Relaxed structures: TiNbCN

In TiNbCN, one Ti atom in 9 was replaced by V, Mo or W. All runs used one cell of 36 atoms, in which the atoms and the lattice relaxed.

TiNbCN (P3m1), relaxed in LDA (VASP):
{"group": "P3m1", "cell": {"a": 2.988, "c": 5.187}, "sites": [["C", "1a", 0, 0, 0.9942], ["N", "1a", 0, 0, 0.5051], ["Nb", "1c", "2/3", "1/3", 0.2445], ["Ti", "1b", "1/3", "2/3", 0.7562]]}

TiNbCN (P3m1), relaxed in SCAN (VASP):
{"group": "P3m1", "cell": {"a": 3.031, "c": 5.284}, "sites": [["C", "1a", 0, 0, 0.0079], ["N", "1a", 0, 0, 0.4926], ["Nb", "1c", "2/3", "1/3", 0.7579], ["Ti", "1b", "1/3", "2/3", 0.2415]]}

V substituting for Ti in TiNbCN (P3m1), 1 in 9, relaxed in LDA (VASP):
{"group": "R3m", "cell": {"a": 8.944, "c": 15.546}, "sites": [["C", "9b", 0.2181, 0.109, 0.1084], ["C", "9b", 0.222, 0.4441, 0.4422], ["C", "9b", 0.2221, 0.1111, 0.4427], ["N", "9b", 0.218, 0.109, 0.9469], ["N", "9b", 0.222, 0.4439, 0.9462], ["N", "9b", 0.2222, 0.4443, 0.2797], ["Nb", "9b", 0.1104, 0.5552, 0.1926], ["Nb", "9b", 0.1106, 0.5553, 0.86], ["Nb", "9b", 0.1109, 0.5554, 0.5254], ["Ti", "3a", 0, 0, 0.363], ["Ti", "3a", 0, 0, 0.696], ["Ti", "18c", 0.0008, 0.3323, 0.0292], ["V", "3a", 0, 0, 0.0336]]}

Mo substituting for Ti in TiNbCN (P3m1), 1 in 9, relaxed in LDA (VASP):
{"group": "R3m", "cell": {"a": 8.949, "c": 15.628}, "sites": [["C", "9b", 0.2198, 0.1099, 0.1095], ["C", "9b", 0.2219, 0.4438, 0.4419], ["C", "9b", 0.2221, 0.4443, 0.1097], ["Mo", "3a", 0, 0, 0.0317], ["N", "9b", 0.2202, 0.1101, 0.9458], ["N", "9b", 0.2216, 0.4433, 0.9465], ["N", "9b", 0.222, 0.111, 0.6132], ["Nb", "9b", 0.1105, 0.5553, 0.8614], ["Nb", "9b", 0.1106, 0.5553, 0.5244], ["Nb", "9b", 0.1108, 0.5554, 0.1925], ["Ti", "3a", 0, 0, 0.3637], ["Ti", "3a", 0, 0, 0.6955], ["Ti", "18c", 0.0004, 0.3353, 0.6957]]}

W substituting for Ti in TiNbCN (P3m1), 1 in 9, relaxed in LDA (VASP):
{"group": "R3m", "cell": {"a": 8.95, "c": 15.636}, "sites": [["C", "9b", 0.2197, 0.1098, 0.4426], ["C", "9b", 0.2218, 0.4437, 0.7753], ["C", "9b", 0.222, 0.111, 0.7766], ["N", "9b", 0.2184, 0.1092, 0.2791], ["N", "9b", 0.2218, 0.4435, 0.2798], ["N", "9b", 0.2221, 0.1111, 0.9466], ["Nb", "9b", 0.11, 0.555, 0.8573], ["Nb", "9b", 0.1101, 0.555, 0.195], ["Nb", "9b", 0.1106, 0.5553, 0.526], ["Ti", "3a", 0, 0, 0.0285], ["Ti", "3a", 0, 0, 0.6971], ["Ti", "18c", 0.0021, 0.3337, 0.3624], ["W", "3a", 0, 0, 0.3654]]}

W substituting for Ti in TiNbCN (P3m1), 1 in 9, relaxed in SCAN (VASP):
{"group": "R3m", "cell": {"a": 9.071, "c": 15.931}, "sites": [["C", "9b", 0.2189, 0.1094, 0.4417], ["C", "9b", 0.2218, 0.4437, 0.7745], ["C", "9b", 0.222, 0.111, 0.776], ["N", "9b", 0.2177, 0.1089, 0.28], ["N", "9b", 0.2218, 0.4436, 0.2805], ["N", "9b", 0.2222, 0.4444, 0.6141], ["Nb", "9b", 0.1099, 0.555, 0.8564], ["Nb", "9b", 0.1104, 0.5552, 0.1939], ["Nb", "9b", 0.1104, 0.5552, 0.5252], ["Ti", "3a", 0, 0, 0.0301], ["Ti", "3a", 0, 0, 0.6986], ["Ti", "18c", 0, 0.3361, 0.0296], ["W", "3a", 0, 0, 0.3666]]}
